Computed properties of ScMn3Ag12 (P4/mmm)

This crystal was modelled from ScMn3Pd12 (P4/mmm) by replacing Pd by Ag.

The geometry is from PBEsol (VASP, 500 eV cutoff) under symmetry constraints. Values from the machine-learned potential MACE-MPA-0 follow a separate relaxation.

Computing times, on virtual CPUs of a shared Intel Xeon server
Method | k-points | One run
PBEsol (VASP) | 8×8×2 | not given
MACE-MPA-0 | n/a | under 1 s on 1 CPU
PBEsol+DMFT (w2dynamics) | 8×8×2 | 13 min on 16 CPUs
One run is the wall time to compute the 16-atom cell from scratch, at fixed geometry with those k-points, plus any analysis of its bands, orbitals and charges, which differs between methods. DMFT's k-points and times are for primitive cells, which can have fewer atoms, and one run covers its bands and all the iterations of its loop.

The formation energy's elemental references include antiferromagnetic fcc Mn. The density of states is a broadened average over interpolated bands, and can be 20% or more from the value at the Fermi level itself. Bulk ScMn3Ag12 was computed with parallel spins. At its relaxed geometry under PBEsol, one antiparallel start ends about 25 meV per magnetic atom lower, so the moment, gap and stability given are not the ground state's.

The crystal is tetragonal (P4/mmm). Its primitive cell in POSCAR format:
ScMn3Ag12
1.0
4.0611 0 0
0 4.0611 0
0 0 16.2073
Sc Mn Ag
1 3 12
Direct
0 0 0
0 0 0.5
0 0 0.2553
0 0 0.7447
0.5 0.5 0
0.5 0.5 0.5
0.5 0.5 0.2538
0.5 0.5 0.7462
0 0.5 0.1305
0 0.5 0.8695
0.5 0 0.1305
0.5 0 0.8695
0 0.5 0.3772
0 0.5 0.6228
0.5 0 0.3772
0.5 0 0.6228

Property | Method and value
Formation energy (eV/atom) | PBEsol gives 0.143, MACE-MPA-0 gives 0.095
Spin moment per atom (μB) | PBEsol gives 0.83
Volume per atom (Å³) | PBEsol gives 16.71, MACE-MPA-0 gives 17.80
Bulk modulus (GPa) | MACE-MPA-0 gives 82
Density of states within 0.4 eV of E_F (states/eV per atom) | PBEsol gives 0.68

It has no band gap in PBEsol. Dynamical mean-field theory (PBEsol+DMFT in w2dynamics; U = 6 eV and J = 0.76 eV on Mn d) describes the paramagnet at 600 K. Such results depend on U and J. The paramagnet is a metal whose carriers scatter strongly off the large moments of Mn, so no mass enhancement is given. It has unscreened d moments of up to 3.9 μB.

At 0 K, MACE-MPA-0 finds no imaginary vibration in a supercell of 64 atoms. In PBEsol it is unstable against its elements.